HfZr2SnO8 (Pmm2)

This crystal was derived from HfZr3O8 (P-4m2; itself made from ZrO2 by substitution) by replacing 33.3% of the Zr by Ti in an ordered pattern, then replacing Ti by Sn.

The geometry is from PBE (420 eV cutoff) under symmetry constraints. Single-point runs followed with the hybrid HSE06 and r2SCAN. Values from the machine-learned potential PET-OMat-S follow a separate relaxation.

Computing times, on virtual CPUs of a shared Intel Xeon (Granite Rapids) server
Method | k-points | One run
PBE | 8×8×3 | 1.9 min on 1 CPU
r2SCAN | 8×8×3 | 1.7 min on 1 CPU
HSE06 | 5×5×2 | 3.6 min on 2 CPUs
PET-OMat-S | n/a | under 1 s on 1 CPU
One run is the wall time to compute the 12-atom cell from scratch, at fixed geometry with those k-points, plus any analysis of its bands, orbitals and charges, which differs between methods.

A machine-learned potential finds that this structure, once disturbed, distorts and gains at least 19 meV per atom.

The crystal is orthorhombic (Pmm2). Its primitive cell in extended XYZ format, in Å:
12
Lattice="3.616 0 0 0 3.6079 0 0 0 10.7107" pbc="T T T"
O 0 1.804 9.75
O 0 1.804 1.671
O 1.808 0 1.01
O 1.808 0 9.05
O 0 1.804 4.335
O 0 1.804 7.028
O 1.808 0 6.323
O 1.808 0 3.673
Sn 0 0 8.042
Zr 0 0 2.675
Zr 1.808 1.804 5.33
Hf 1.808 1.804 0.022

Hf has 8 O at 2.06 to 2.47 Å; Zr has 8 O at 2.06 to 2.48 Å; Sn has 8 O at 2.07 to 2.49 Å.

Property | Method and value
Band gap (eV) | PBE gives 2.44, HSE06 gives 3.90, r2SCAN gives 2.98
Formation energy (eV/atom) | PBE gives −2.907
Volume per atom (Å³) | PBE gives 11.64, PET-OMat-S gives 11.62
Harmonic-mean electron mass (m_e) | PBE gives 0.463

In PBE the gap is direct; the valence edge is mainly O p; the conduction edge is mainly Sn s and O p.

At 0 K, PET-OMat-S finds it unstable, with imaginary vibration at the zone centre (down to 65i cm⁻¹).